Relaxed structures: Mg2TeCl2

In Mg2TeCl2, a fraction x of the Te atoms was replaced by Se. Every composition used one cell of 10 atoms with 2 of these sites, and the atoms and the lattice relaxed.

Mg2TeCl2 (C2/m), relaxed in r2SCAN+D3(BJ) (VASP):
{"group": "C2/m", "cell": {"a": 6.773, "b": 3.912, "c": 8.992, "beta": 90.01}, "sites": [["Cl", "4i", 0.1665, 0.5, 0.6628], ["Mg", "4i", 0.1667, 0.5, 0.1991], ["Te", "2a", 0, 0, 0]]}

Mg2TeCl2 (C2/m), relaxed in rev-vdW-DF2 (VASP):
{"group": "C2/m", "cell": {"a": 6.818, "b": 3.938, "c": 9.047, "beta": 90.02}, "sites": [["Cl", "4i", 0.1668, 0.5, 0.3372], ["Mg", "4i", 0.1665, 0.5, 0.8008], ["Te", "2a", 0, 0, 0]]}

Mg2TeCl2 (C2/m), relaxed in LDA (SIESTA):
{"group": "C2/m", "cell": {"a": 6.779, "b": 3.916, "c": 8.693, "beta": 90.02}, "sites": [["Cl", "4i", 0.1668, 0.5, 0.3476], ["Mg", "4i", 0.1665, 0.5, 0.7949], ["Te", "2a", 0, 0, 0]]}

Mg4TeSeCl4 (C2/m), relaxed in rev-vdW-DF2 (VASP):
{"group": "C2/m", "cell": {"a": 19.155, "b": 3.849, "c": 6.672, "beta": 110.26}, "sites": [["Cl", "4i", 0.1656, 0, 0.8373], ["Cl", "4i", 0.1679, 0.5, 0.3299], ["Mg", "4i", 0.0928, 0.5, 0.9343], ["Mg", "4i", 0.0975, 0, 0.423], ["Se", "2a", 0, 0, 0], ["Te", "2d", 0, 0.5, 0.5]]}

Mg4TeSeCl4 (C2/m), relaxed in LDA (SIESTA):
{"group": "C2/m", "cell": {"a": 18.562, "b": 3.821, "c": 6.621, "beta": 110.8}, "sites": [["Cl", "4i", 0.1701, 0, 0.8425], ["Cl", "4i", 0.1728, 0.5, 0.3345], ["Mg", "4i", 0.0951, 0.5, 0.9368], ["Mg", "4i", 0.1, 0, 0.4255], ["Se", "2a", 0, 0, 0], ["Te", "2d", 0, 0.5, 0.5]]}

Mg2SeCl2 (started in P-3m1), relaxed in rev-vdW-DF2 (VASP):
{"group": "C2/m", "cell": {"a": 6.505, "b": 3.756, "c": 8.91, "beta": 90.02}, "sites": [["Cl", "4i", 0.1665, 0.5, 0.6704], ["Mg", "4i", 0.1668, 0.5, 0.1813], ["Se", "2a", 0, 0, 0]]}

Mg2SeCl2 (P-3m1), relaxed in LDA (SIESTA):
{"group": "P-3m1", "cell": {"a": 3.723, "c": 8.637}, "sites": [["Cl", "2d", "1/3", "2/3", 0.6616], ["Mg", "2d", "1/3", "2/3", 0.1855], ["Se", "1a", 0, 0, 0]]}
